Relaxed structures: AlB4N3P2

In AlB4N3P2, every N atom was replaced by As or Sb. Each began in the structure of AlB4N3P2, and the atoms and the lattice relaxed within its symmetry.

AlB4N3P2 (Fmm2), unstable to distortion according to a learned potential, relaxed in rev-vdW-DF2 (VASP):
{"group": "Fmm2", "cell": {"a": 2.898, "b": 7.073, "c": 25.659}, "sites": [["Al", "4a", 0, 0, 0.4], ["B", "4a", 0, 0, 0.1914], ["B", "4a", 0, 0, 0.6096], ["B", "4a", 0, 0, 0.8053], ["B", "4a", 0, 0, 0.9958], ["N", "4a", 0, 0, 0.471], ["N", "4a", 0, 0, 0.6663], ["N", "4a", 0, 0, 0.8616], ["P", "4a", 0, 0, 0.0684], ["P", "4a", 0, 0, 0.2639]]}

AlB4As3P2 (Fmm2), unstable to distortion according to a learned potential, relaxed in rev-vdW-DF2 (VASP):
{"group": "Fmm2", "cell": {"a": 3.404, "b": 7.486, "c": 30.303}, "sites": [["Al", "4a", 0, 0, 0.5981], ["As", "4a", 0, 0, 0.1472], ["As", "4a", 0, 0, 0.3338], ["As", "4a", 0, 0, 0.5205], ["B", "4a", 0, 0, 0.2118], ["B", "4a", 0, 0, 0.3985], ["B", "4a", 0, 0, 0.8013], ["B", "4a", 0, 0, 0.9881], ["P", "4a", 0, 0, 0.7403], ["P", "4a", 0, 0, 0.927]]}

AlB4Sb3P2 (Fmm2), unstable to distortion according to a learned potential, relaxed in rev-vdW-DF2 (VASP):
{"group": "Fmm2", "cell": {"a": 3.4, "b": 6.327, "c": 36.792}, "sites": [["Al", "4a", 0, 0, 0.4135], ["B", "4a", 0, 0, 0.031], ["B", "4a", 0, 0, 0.1972], ["B", "4a", 0, 0, 0.604], ["B", "4a", 0, 0, 0.7705], ["P", "4a", 0, 0, 0.0807], ["P", "4a", 0, 0, 0.2468], ["Sb", "4a", 0, 0, 0.4948], ["Sb", "4a", 0, 0, 0.6632], ["Sb", "4a", 0, 0, 0.8317]]}
